Relaxed structures: La3SnO2

In La3SnO2, a fraction x of the Sn atoms was replaced by Pb. Every composition used one cell of 12 atoms with 2 of these sites, and the atoms and the lattice relaxed.

La3SnO2 (Fmmm), relaxed in r2SCAN:
{"group": "Fmmm", "cell": {"a": 6.822, "b": 6.826, "c": 12.244}, "sites": [["La", "4a", 0, 0, 0], ["La", "8f", 0.25, 0.25, 0.25], ["O", "8i", 0, 0, 0.1965], ["Sn", "4b", 0, 0, 0.5]]}

La3SnO2 (Fmmm), relaxed in PBEsol:
{"group": "Fmmm", "cell": {"a": 6.756, "b": 6.759, "c": 12.055}, "sites": [["La", "4a", 0, 0, 0], ["La", "8f", 0.25, 0.25, 0.25], ["O", "8i", 0, 0, 0.1973], ["Sn", "4b", 0, 0, 0.5]]}

La3SnO2 (Fmmm), relaxed in HSE06:
{"group": "Fmmm", "cell": {"a": 6.798, "b": 6.804, "c": 12.206}, "sites": [["La", "4a", 0, 0, 0], ["La", "8f", 0.25, 0.25, 0.25], ["O", "8i", 0, 0, 0.1968], ["Sn", "4b", 0, 0, 0.5]]}

La6SnPbO4 (Cmmm), relaxed in PBEsol:
{"group": "Cmmm", "cell": {"a": 6.768, "b": 12.068, "c": 6.769}, "sites": [["La", "2a", 0, 0, 0], ["La", "2c", 0, 0.5, 0.5], ["La", "8m", 0.25, 0.25, 0.2496], ["O", "4i", 0, 0.1971, 0], ["O", "4j", 0, 0.3024, 0.5], ["Pb", "2d", 0, 0, 0.5], ["Sn", "2b", 0, 0.5, 0]]}

La6SnPbO4 (Cmmm), relaxed in HSE06:
{"group": "Cmmm", "cell": {"a": 6.81, "b": 12.221, "c": 6.812}, "sites": [["La", "2a", 0, 0, 0], ["La", "2c", 0, 0.5, 0.5], ["La", "8m", 0.25, 0.25, 0.2497], ["O", "4i", 0, 0.1965, 0], ["O", "4j", 0, 0.303, 0.5], ["Pb", "2d", 0, 0, 0.5], ["Sn", "2b", 0, 0.5, 0]]}

La3PbO2 (Fmmm), relaxed in r2SCAN:
{"group": "Fmmm", "cell": {"a": 6.843, "b": 6.844, "c": 12.269}, "sites": [["La", "4a", 0, 0, 0], ["La", "8f", 0.25, 0.25, 0.25], ["O", "8i", 0, 0, 0.1965], ["Pb", "4b", 0, 0, 0.5]]}

La3PbO2 (Fmmm), relaxed in PBEsol:
{"group": "Fmmm", "cell": {"a": 6.778, "b": 6.78, "c": 12.081}, "sites": [["La", "4a", 0, 0, 0], ["La", "8f", 0.25, 0.25, 0.25], ["O", "8i", 0, 0, 0.1974], ["Pb", "4b", 0, 0, 0.5]]}

La3PbO2 (Fmmm), relaxed in HSE06:
{"group": "Fmmm", "cell": {"a": 6.819, "b": 6.822, "c": 12.236}, "sites": [["La", "4a", 0, 0, 0], ["La", "8f", 0.25, 0.25, 0.25], ["O", "8i", 0, 0, 0.1967], ["Pb", "4b", 0, 0, 0.5]]}
